Relaxed structures: Sn3Si3N8

In Sn3Si3N8, every N atom was replaced by P or As. Each began in the structure of Sn3Si3N8, and the atoms and the lattice relaxed within its symmetry.

Sn3Si3N8 (Pm), relaxed in LDA (SIESTA):
{"group": "Pm", "cell": {"a": 8.093, "b": 3.124, "c": 8.193, "beta": 118.34}, "sites": [["N", "1a", 0.0029, 0, 0.2787], ["N", "1a", 0.2621, 0, 0.9425], ["N", "1a", 0.6678, 0, 0.7259], ["N", "1a", 0.6728, 0, 0.3076], ["N", "1b", 0.0041, 0.5, 0.6435], ["N", "1b", 0.3552, 0.5, 0.7034], ["N", "1b", 0.3751, 0.5, 0.3666], ["N", "1b", 0.6943, 0.5, 0.0264], ["Si", "1a", 0.7609, 0, 0.1541], ["Si", "1b", 0.2343, 0.5, 0.8277], ["Si", "1b", 0.596, 0.5, 0.7833], ["Sn", "1a", 0.3949, 0, 0.226], ["Sn", "1a", 0.8239, 0, 0.5866], ["Sn", "1b", 0.1555, 0.5, 0.4278]]}

Sn3Si3P8 (Pm), unstable to distortion according to a learned potential, relaxed in PBEsol (VASP):
{"group": "Pm", "cell": {"a": 9.865, "b": 3.721, "c": 10.033, "beta": 119.29}, "sites": [["P", "1a", 0.0067, 0, 0.2151], ["P", "1a", 0.2023, 0, 0.9428], ["P", "1a", 0.6767, 0, 0.3237], ["P", "1a", 0.7527, 0, 0.8087], ["P", "1b", 0.0118, 0.5, 0.6072], ["P", "1b", 0.35, 0.5, 0.6823], ["P", "1b", 0.4006, 0.5, 0.3941], ["P", "1b", 0.618, 0.5, 0.0193], ["Si", "1a", 0.7547, 0, 0.1524], ["Si", "1b", 0.2439, 0.5, 0.8321], ["Si", "1b", 0.6073, 0.5, 0.7871], ["Sn", "1a", 0.3926, 0, 0.2263], ["Sn", "1a", 0.8405, 0, 0.6065], ["Sn", "1b", 0.1421, 0.5, 0.4025]]}

Sn3Si3P8 (Pm), unstable to distortion according to a learned potential, relaxed in LDA (SIESTA):
{"group": "Pm", "cell": {"a": 9.834, "b": 3.689, "c": 10.031, "beta": 119.29}, "sites": [["P", "1a", 0.0024, 0, 0.205], ["P", "1a", 0.2012, 0, 0.9417], ["P", "1a", 0.6783, 0, 0.3264], ["P", "1a", 0.7589, 0, 0.817], ["P", "1b", 0.0149, 0.5, 0.6068], ["P", "1b", 0.3507, 0.5, 0.6791], ["P", "1b", 0.4003, 0.5, 0.3959], ["P", "1b", 0.6107, 0.5, 0.0187], ["Si", "1a", 0.7523, 0, 0.1507], ["Si", "1b", 0.2493, 0.5, 0.8336], ["Si", "1b", 0.6095, 0.5, 0.7905], ["Sn", "1a", 0.3916, 0, 0.2257], ["Sn", "1a", 0.8437, 0, 0.6116], ["Sn", "1b", 0.1362, 0.5, 0.3973]]}
